NbIr2Al3 (P4/mmm)

This crystal was modelled from NbNi2Al3 (P4/mmm) by replacing Ni by Ir.

VASP relaxed the cell in r2SCAN, with PBE PAW potentials (Al, Nb_sv, Ir), a 450 eV cutoff, Gaussian smearing of 0.1 eV. That geometry also served for RPA@r2SCAN (VASP). A copy was also relaxed with PBEsol (VASP) and the machine-learned potential PET-OMat-S.

Computing times, on virtual CPUs of a shared Intel Xeon server
Method | k-points | One run
r2SCAN (VASP) | 13×13×4 | 3.5 min on 1 CPU
PBEsol (VASP) | 13×13×4 | 60 s on 1 CPU
rMS-RPBEl (VASP) | 13×13×4 | 2.3 min on 2 CPUs
RPA@r2SCAN (VASP) | n/a | 67 min on 16 CPUs
PET-OMat-S | n/a | under 1 s on 1 CPU
One run is the wall time to compute the 6-atom cell from scratch, at fixed geometry with those k-points, plus any analysis of its bands, orbitals and charges, which differs between methods. The RPA's time for a cell covers about twenty starts of its program, on the primitive cell and several k-meshes, which count as one run.

The RPA's numerical error is about 5 meV per atom in a crystal with a clear gap and 15 in one without, or at times three times that, so it doesn't resolve smaller differences. The density of states is a broadened average over interpolated bands, and can be 20% or more from the value at the Fermi level itself.

data_NbIr2Al3
_symmetry_space_group_name_H-M 'P4/mmm'
_symmetry_Int_Tables_number 123
_cell_length_a 2.951
_cell_length_b 2.951
_cell_length_c 9.981
_cell_angle_alpha 90
_cell_angle_beta 90
_cell_angle_gamma 90
loop_
_atom_site_label
_atom_site_fract_x
_atom_site_fract_y
_atom_site_fract_z
Al1 0.5 0.5 0.5
Al2 0.5 0.5 0.195
Ir1 0 0 0.3459
Nb1 0 0 0

Formation energy (eV/atom): r2SCAN gives −0.843, PBEsol gives −0.736, RPA@r2SCAN gives −0.770, PET-OMat-S gives −0.733
Volume per atom (Å³): r2SCAN gives 14.49, PBEsol gives 14.37, PET-OMat-S gives 14.78
Bulk modulus (GPa): r2SCAN gives 206, PBEsol gives 204, PET-OMat-S gives 188
Density of states at E_F (states/eV per atom): r2SCAN gives 0.22, PBEsol gives 0.23
Shear modulus (GPa): r2SCAN gives 117, PBEsol gives 111, PET-OMat-S gives 100
Debye temperature from elasticity (K): r2SCAN gives 450, PBEsol gives 439, PET-OMat-S gives 417

It has no band gap in r2SCAN, and the states at the Fermi level are mainly Nb d and Ir d.

At 0 K, PBEsol finds no imaginary vibration at the zone centre.